Relaxed structures: YGa2

In YGa2, one Ga atom in 16 was replaced by Li, Al or Cd. All runs used one cell of 24 atoms, in which the atoms and the lattice relaxed.

Li substituting for Ga in YGa2 (P6/mmm), 1 in 16, relaxed in PBEsol (GPAW):
{"group": "P-6m2", "cell": {"a": 8.729, "c": 7.149}, "sites": [["Ga", "1a", 0, 0, 0], ["Ga", "1b", 0, 0, 0.5], ["Ga", "1d", "1/3", "2/3", 0.5], ["Ga", "3j", 0.0089, 0.5044, 0], ["Ga", "3j", 0.3381, 0.1691, 0], ["Ga", "3k", 0.0026, 0.5013, 0.5], ["Ga", "3k", 0.3345, 0.1672, 0.5], ["Li", "1c", "1/3", "2/3", 0], ["Y", "2i", "2/3", "1/3", 0.2474], ["Y", "6n", 0.1651, 0.3303, 0.2477]]}

Al substituting for Ga in YGa2 (P6/mmm), 1 in 16, relaxed in PBEsol (GPAW):
{"group": "P-6m2", "cell": {"a": 8.401, "c": 8.014}, "sites": [["Al", "1b", 0, 0, 0.5], ["Ga", "1a", 0, 0, 0], ["Ga", "1e", "2/3", "1/3", 0], ["Ga", "1f", "2/3", "1/3", 0.5], ["Ga", "3j", 0.0004, 0.5002, 0], ["Ga", "3j", 0.1667, 0.3335, 0], ["Ga", "3k", 0.0001, 0.5001, 0.5], ["Ga", "3k", 0.1671, 0.3341, 0.5], ["Y", "2h", "1/3", "2/3", 0.2508], ["Y", "6n", 0.3358, 0.1679, 0.2495]]}

Cd substituting for Ga in YGa2 (P6/mmm), 1 in 16, relaxed in PBEsol (GPAW):
{"group": "P-6m2", "cell": {"a": 8.686, "c": 7.337}, "sites": [["Cd", "1b", 0, 0, 0.5], ["Ga", "1a", 0, 0, 0], ["Ga", "1e", "2/3", "1/3", 0], ["Ga", "1f", "2/3", "1/3", 0.5], ["Ga", "3j", 0.0018, 0.5009, 0], ["Ga", "3j", 0.166, 0.332, 0], ["Ga", "3k", 0.0004, 0.5002, 0.5], ["Ga", "3k", 0.1696, 0.3392, 0.5], ["Y", "2h", "1/3", "2/3", 0.2499], ["Y", "6n", 0.3386, 0.1693, 0.2497]]}
